Relaxed structures: Cr2Co

In Cr2Co, one Co atom in 9 was replaced by Al, Mn or Rh. All runs used one cell of 27 atoms, in which the atoms and the lattice relaxed.

Cr2Co (I4/mmm), relaxed in PBEsol:
{"group": "I4/mmm", "cell": {"a": 2.418, "c": 11.04}, "sites": [["Co", "2a", 0, 0, 0], ["Cr", "4e", 0, 0, 0.3413]]}

Cr2Co (I4/mmm), relaxed in HSE06:
{"group": "I4/mmm", "cell": {"a": 2.399, "c": 11.125}, "sites": [["Co", "2a", 0, 0, 0], ["Cr", "4e", 0, 0, 0.3421]]}

Cr2Co (I4/mmm), relaxed in HISS:
{"group": "I4/mmm", "cell": {"a": 2.383, "c": 11.136}, "sites": [["Co", "2a", 0, 0, 0], ["Cr", "4e", 0, 0, 0.3424]]}

Al substituting for Co in Cr2Co (I4/mmm), 1 in 9, relaxed in PBEsol:
{"group": "I4/mmm", "cell": {"a": 7.228, "c": 11.263}, "sites": [["Al", "2a", 0, 0, 0], ["Co", "8h", 0.1694, 0.1694, 0.5], ["Co", "8i", 0, 0.3343, 0], ["Cr", "4e", 0, 0, 0.3487], ["Cr", "16m", 0.1689, 0.1689, 0.1657], ["Cr", "16n", 0, 0.3347, 0.3434]]}

Al substituting for Co in Cr2Co (I4/mmm), 1 in 9, relaxed in HSE06:
{"group": "I4/mmm", "cell": {"a": 7.184, "c": 11.315}, "sites": [["Al", "2a", 0, 0, 0], ["Co", "8h", 0.1699, 0.1699, 0.5], ["Co", "8i", 0, 0.3333, 0], ["Cr", "4e", 0, 0, 0.3511], ["Cr", "16m", 0.169, 0.169, 0.1663], ["Cr", "16n", 0, 0.3358, 0.3448]]}

Al substituting for Co in Cr2Co (I4/mmm), 1 in 9, relaxed in HISS:
{"group": "I4/mmm", "cell": {"a": 7.129, "c": 11.341}, "sites": [["Al", "2a", 0, 0, 0], ["Co", "8h", 0.17, 0.17, 0.5], ["Co", "8i", 0, 0.3323, 0], ["Cr", "4e", 0, 0, 0.3525], ["Cr", "16m", 0.1685, 0.1685, 0.1667], ["Cr", "16n", 0, 0.3361, 0.3455]]}

Mn substituting for Co in Cr2Co (I4/mmm), 1 in 9, spin-polarized, relaxed in PBEsol:
{"group": "I4/mmm", "cell": {"a": 7.258, "c": 11.07}, "sites": [["Co", "8h", 0.1672, 0.1672, 0.5], ["Co", "8i", 0, 0.3338, 0], ["Cr", "4e", 0, 0, 0.3419], ["Cr", "16m", 0.1672, 0.1672, 0.1595], ["Cr", "16n", 0, 0.334, 0.3415], ["Mn", "2a", 0, 0, 0]]}

Rh substituting for Co in Cr2Co (I4/mmm), 1 in 9, relaxed in PBEsol:
{"group": "I4/mmm", "cell": {"a": 7.296, "c": 11.083}, "sites": [["Co", "8h", 0.1665, 0.1665, 0.5], ["Co", "8i", 0, 0.3374, 0], ["Cr", "4e", 0, 0, 0.3421], ["Cr", "16m", 0.1699, 0.1699, 0.1613], ["Cr", "16n", 0, 0.3338, 0.3419], ["Rh", "2a", 0, 0, 0]]}

Rh substituting for Co in Cr2Co (I4/mmm), 1 in 9, relaxed in HSE06:
{"group": "I4/mmm", "cell": {"a": 7.238, "c": 11.179}, "sites": [["Co", "8h", 0.1667, 0.1667, 0.5], ["Co", "8i", 0, 0.3375, 0], ["Cr", "4e", 0, 0, 0.3427], ["Cr", "16m", 0.17, 0.17, 0.1604], ["Cr", "16n", 0, 0.3336, 0.3427], ["Rh", "2a", 0, 0, 0]]}

Rh substituting for Co in Cr2Co (I4/mmm), 1 in 9, relaxed in HISS:
{"group": "I4/mmm", "cell": {"a": 7.189, "c": 11.203}, "sites": [["Co", "8h", 0.1666, 0.1666, 0.5], ["Co", "8i", 0, 0.3379, 0], ["Cr", "4e", 0, 0, 0.3429], ["Cr", "16m", 0.1699, 0.1699, 0.1603], ["Cr", "16n", 0, 0.3339, 0.3431], ["Rh", "2a", 0, 0, 0]]}
